Relaxed structures: BaTeF6

In BaTeF6, every F atom was replaced by H, Cl or Br. Each began in the structure of BaTeF6, and the atoms and the lattice relaxed within its symmetry.

BaTeF6 (C2), relaxed in WC (SIESTA):
{"group": "C2", "cell": {"a": 6.818, "b": 6.417, "c": 6.162, "beta": 108.54}, "sites": [["Ba", "2a", 0, 0.03, 0], ["F", "4c", 0.0608, 0.331, 0.7328], ["F", "4c", 0.1424, 0.7148, 0.8423], ["F", "4c", 0.1992, 0.9841, 0.4727], ["Te", "2b", 0, 0.5639, 0.5]]}

BaTeH6 (C2), relaxed in r2SCAN (VASP):
{"group": "C2", "cell": {"a": 6.609, "b": 7.369, "c": 4.733, "beta": 93.86}, "sites": [["Ba", "2a", 0, 0.977, 0], ["H", "4c", 0.0379, 0.3808, 0.7539], ["H", "4c", 0.1949, 0.6857, 0.9044], ["H", "4c", 0.2167, 0.9993, 0.5294], ["Te", "2b", 0, 0.5452, 0.5]]}

BaTeH6 (C2), relaxed in WC (SIESTA):
{"group": "C2", "cell": {"a": 6.604, "b": 7.094, "c": 4.594, "beta": 93.88}, "sites": [["Ba", "2a", 0, 0.9897, 0], ["H", "4c", 0.0492, 0.3695, 0.7712], ["H", "4c", 0.1866, 0.6894, 0.8988], ["H", "4c", 0.2096, 0.0009, 0.5302], ["Te", "2b", 0, 0.5444, 0.5]]}

BaTeCl6 (C2), relaxed in r2SCAN (VASP):
{"group": "C2", "cell": {"a": 8.259, "b": 8.719, "c": 7.603, "beta": 115.67}, "sites": [["Ba", "2a", 0, 0.99, 0], ["Cl", "4c", 0.0945, 0.3352, 0.7527], ["Cl", "4c", 0.1436, 0.7159, 0.8245], ["Cl", "4c", 0.1864, 0.0145, 0.4727], ["Te", "2b", 0, 0.5325, 0.5]]}

BaTeBr6 (C2/m), relaxed in r2SCAN (VASP):
{"group": "C2/m", "cell": {"a": 8.764, "b": 9.558, "c": 8.051, "beta": 118.24}, "sites": [["Ba", "2b", 0, 0.5, 0], ["Br", "4i", 0.1819, 0.5, 0.4736], ["Br", "8j", 0.1249, 0.192, 0.7861], ["Te", "2c", 0, 0, 0.5]]}

BaTeBr6 (C2/m), relaxed in WC (SIESTA):
{"group": "C2/m", "cell": {"a": 8.513, "b": 8.823, "c": 7.784, "beta": 114.8}, "sites": [["Ba", "2b", 0, 0.5, 0], ["Br", "4i", 0.1748, 0.5, 0.4755], ["Br", "8j", 0.1266, 0.2031, 0.7969], ["Te", "2c", 0, 0, 0.5]]}
